Relaxed structures: PtCuAl

In PtCuAl, every Pt atom was replaced by Ag, W or Ir. Each began in the structure of PtCuAl, and the atoms and the lattice relaxed within its symmetry.

PtCuAl (Imma), unstable to distortion according to a learned potential, relaxed in LDA (SIESTA):
{"group": "Imma", "cell": {"a": 4.661, "b": 5.109, "c": 6.507}, "sites": [["Al", "4b", 0, 0, 0.5], ["Cu", "4d", 0.25, 0.25, 0.75], ["Pt", "4e", 0, 0.25, 0.1228]]}

AgCuAl (Imma), relaxed in r2SCAN (VASP):
{"group": "Imma", "cell": {"a": 4.896, "b": 5.166, "c": 6.889}, "sites": [["Ag", "4e", 0, 0.25, 0.1258], ["Al", "4b", 0, 0, 0.5], ["Cu", "4d", 0.25, 0.25, 0.75]]}

AgCuAl (Imma), relaxed in PBEsol (VASP):
{"group": "Imma", "cell": {"a": 4.866, "b": 5.161, "c": 6.84}, "sites": [["Ag", "4e", 0, 0.25, 0.1257], ["Al", "4b", 0, 0, 0.5], ["Cu", "4d", 0.25, 0.25, 0.75]]}

AgCuAl (Imma), relaxed in LDA (SIESTA):
{"group": "Imma", "cell": {"a": 4.811, "b": 5.064, "c": 6.75}, "sites": [["Ag", "4e", 0, 0.25, 0.1243], ["Al", "4b", 0, 0, 0.5], ["Cu", "4d", 0.25, 0.25, 0.75]]}

WCuAl (Imma), relaxed in LDA (SIESTA):
{"group": "Imma", "cell": {"a": 4.733, "b": 4.902, "c": 6.693}, "sites": [["Al", "4b", 0, 0, 0.5], ["Cu", "4d", 0.25, 0.25, 0.75], ["W", "4e", 0, 0.25, 0.1285]]}

IrCuAl (Imma), unstable to distortion according to a learned potential, relaxed in PBEsol (VASP):
{"group": "Imma", "cell": {"a": 4.606, "b": 5.072, "c": 6.58}, "sites": [["Al", "4b", 0, 0, 0.5], ["Cu", "4d", 0.25, 0.25, 0.75], ["Ir", "4e", 0, 0.25, 0.119]]}

IrCuAl (Imma), unstable to distortion according to a learned potential, relaxed in LDA (SIESTA):
{"group": "Imma", "cell": {"a": 4.575, "b": 4.994, "c": 6.542}, "sites": [["Al", "4b", 0, 0, 0.5], ["Cu", "4d", 0.25, 0.25, 0.75], ["Ir", "4e", 0, 0.25, 0.1193]]}

AgCuAl (Imma), held on the lattice of PtCuAl, relaxed in r2SCAN (VASP):
{"group": "Imma", "cell": {"a": 4.707, "b": 5.204, "c": 6.562}, "sites": [["Ag", "4e", 0, 0.25, 0.1261], ["Al", "4b", 0, 0, 0.5], ["Cu", "4d", 0.25, 0.25, 0.75]]}

AgCuAl (Imma), held on the lattice of PtCuAl, relaxed in PBEsol (VASP):
{"group": "Imma", "cell": {"a": 4.695, "b": 5.211, "c": 6.519}, "sites": [["Ag", "4e", 0, 0.25, 0.126], ["Al", "4b", 0, 0, 0.5], ["Cu", "4d", 0.25, 0.25, 0.75]]}

AgCuAl (Imma), held on the lattice of PtCuAl, relaxed in LDA (SIESTA):
{"group": "Imma", "cell": {"a": 4.661, "b": 5.109, "c": 6.507}, "sites": [["Ag", "4e", 0, 0.25, 0.1252], ["Al", "4b", 0, 0, 0.5], ["Cu", "4d", 0.25, 0.25, 0.75]]}
